Relaxed structures: ZnIn2O4

A uniaxial stress strained ZnIn2O4 along [110]. Positive strain is tensile. The atoms and the rest of the lattice relaxed, so that the only stress is the imposed one.

ZnIn2O4 (Fd-3m), -2% uniaxial strain along [110], relaxed in PBEsol (VASP):
{"group": "Imma", "cell": {"a": 6.191, "b": 6.339, "c": 9.017}, "sites": [["In", "4a", 0, 0, 0], ["In", "4d", 0.25, 0.25, 0.75], ["O", "8h", 0, 0.0092, 0.7574], ["O", "8i", 0.2406, 0.25, 0.9928], ["Zn", "4e", 0, 0.25, 0.3732]]}

ZnIn2O4 (Fd-3m), -1% uniaxial strain along [110], relaxed in PBEsol (VASP):
{"group": "Imma", "cell": {"a": 6.254, "b": 6.328, "c": 8.975}, "sites": [["In", "4a", 0, 0, 0], ["In", "4d", 0.25, 0.25, 0.75], ["O", "8h", 0, 0.0103, 0.7565], ["O", "8i", 0.2396, 0.25, 0.9935], ["Zn", "4e", 0, 0.25, 0.3741]]}

ZnIn2O4 (Fd-3m), +1% uniaxial strain along [110], relaxed in PBEsol (VASP):
{"group": "Imma", "cell": {"a": 6.307, "b": 6.38, "c": 8.892}, "sites": [["In", "4a", 0, 0, 0], ["In", "4d", 0.25, 0.25, 0.75], ["O", "8h", 0, 0.0123, 0.7549], ["O", "8i", 0.2376, 0.25, 0.9952], ["Zn", "4e", 0, 0.25, 0.3742]]}

ZnIn2O4 (Fd-3m), +2% uniaxial strain along [110], relaxed in PBEsol (VASP):
{"group": "Imma", "cell": {"a": 6.297, "b": 6.443, "c": 8.849}, "sites": [["In", "4a", 0, 0, 0], ["In", "4d", 0.25, 0.25, 0.75], ["O", "8h", 0, 0.0132, 0.7542], ["O", "8i", 0.2366, 0.25, 0.996], ["Zn", "4e", 0, 0.25, 0.3734]]}

ZnIn2O4 (Fd-3m), +2% uniaxial strain along [110], other dimensions held, relaxed in PBEsol (VASP):
{"group": "Imma", "cell": {"a": 6.317, "b": 6.443, "c": 8.934}, "sites": [["In", "4a", 0, 0, 0], ["In", "4d", 0.25, 0.25, 0.75], ["O", "8h", 0, 0.0129, 0.7553], ["O", "8i", 0.237, 0.25, 0.9949], ["Zn", "4e", 0, 0.25, 0.3738]]}
